Relaxed structures: LiMg

Biaxial strain was applied to LiMg in the (10-10) plane. Positive strain is tensile. The atoms and the rest of the lattice relaxed, so that the only stress is the imposed one.

LiMg (P-6m2), -1.5% biaxial strain in the (10-10) plane, relaxed in PBE (VASP):
{"group": "Amm2", "cell": {"a": 4.99, "b": 3.067, "c": 5.449}, "sites": [["Li", "2a", 0, 0, 0.0051], ["Mg", "2b", 0.5, 0, 0.3282]]}

LiMg (P-6m2), -0.75% biaxial strain in the (10-10) plane, relaxed in PBE (VASP):
{"group": "Amm2", "cell": {"a": 5.028, "b": 3.091, "c": 5.42}, "sites": [["Li", "2a", 0, 0, 0.0025], ["Mg", "2b", 0.5, 0, 0.3309]]}

LiMg (P-6m2), +0.75% biaxial strain in the (10-10) plane, relaxed in PBE (VASP):
{"group": "Amm2", "cell": {"a": 5.104, "b": 3.138, "c": 5.357}, "sites": [["Li", "2a", 0, 0, 0.0034], ["Mg", "2b", 0.5, 0, 0.6633]]}

LiMg (P-6m2), +1.5% biaxial strain in the (10-10) plane, relaxed in PBE (VASP):
{"group": "Amm2", "cell": {"a": 5.142, "b": 3.161, "c": 5.292}, "sites": [["Li", "2a", 0, 0, 0.0101], ["Mg", "2b", 0.5, 0, 0.6566]]}

LiMg (P-6m2), +1.5% biaxial strain in the (10-10) plane, other dimensions held, relaxed in PBE (VASP):
{"group": "Amm2", "cell": {"a": 5.142, "b": 3.161, "c": 5.394}, "sites": [["Li", "2a", 0, 0, 0.0034], ["Mg", "2b", 0.5, 0, 0.6632]]}
